Relaxed structures: CoMoS2Se2

A uniaxial stress strained a sheet of CoMoS2Se2 in its plane, at right angles to a shortest lattice vector. Positive strain is tensile. The atoms and the rest of the lattice relaxed, so that the only stress is the imposed one.

A sheet of CoMoS2Se2, spin-polarized, relaxed in PBE (VASP):
6
Lattice="5.8293 0 0 0 3.1431 0 0 0 16.1846" pbc="T T F"
S 4.905 1.572 6.501
Se 1.929 0 6.667
Mo 4.113 0 8.097
Co 0.676 1.572 8.097
Se 1.929 0 9.527
S 4.905 1.572 9.693

A sheet of CoMoS2Se2, -3% uniaxial strain in its plane, at right angles to a shortest lattice vector, spin-polarized, relaxed in PBE (VASP):
6
Lattice="5.6569 0 0 0 3.1967 0 0 0 16.1846" pbc="T T F"
S 4.744 1.598 6.491
Se 1.87 0 6.662
Mo 4.012 0 8.097
Co 0.673 1.598 8.097
Se 1.87 0 9.532
S 4.744 1.598 9.703

A sheet of CoMoS2Se2, -1.5% uniaxial strain in its plane, at right angles to a shortest lattice vector, spin-polarized, relaxed in PBE (VASP):
6
Lattice="5.7444 0 0 0 3.1674 0 0 0 16.1846" pbc="T T F"
S 4.827 1.584 6.496
Se 1.9 0 6.664
Mo 4.063 0 8.097
Co 0.674 1.584 8.097
Se 1.9 0 9.53
S 4.827 1.584 9.698

A sheet of CoMoS2Se2, +1.5% uniaxial strain in its plane, at right angles to a shortest lattice vector, spin-polarized, relaxed in PBE (VASP):
6
Lattice="5.9193 0 0 0 3.1241 0 0 0 16.1846" pbc="T T F"
S 4.987 1.562 6.508
Se 1.961 0 6.674
Mo 4.168 0 8.097
Co 0.68 1.562 8.097
Se 1.961 0 9.521
S 4.987 1.562 9.686

A sheet of CoMoS2Se2, +3% uniaxial strain in its plane, at right angles to a shortest lattice vector, spin-polarized, relaxed in PBE (VASP):
6
Lattice="6.0068 0 0 0 3.106 0 0 0 16.1846" pbc="T T F"
S 5.065 1.553 6.514
Se 1.993 0 6.678
Mo 4.221 0 8.097
Co 0.686 1.553 8.097
Se 1.993 0 9.516
S 5.065 1.553 9.68

A sheet of CoMoS2Se2, +3% uniaxial strain in its plane, at right angles to a shortest lattice vector, other dimensions held, spin-polarized, relaxed in PBE (VASP):
6
Lattice="6.0068 0 0 0 3.1408 0 0 0 16.1846" pbc="T T F"
S 5.062 1.57 6.52
Se 1.991 0 6.697
Mo 4.226 0 8.097
Co 0.69 1.57 8.097
Se 1.991 0 9.497
S 5.062 1.57 9.674
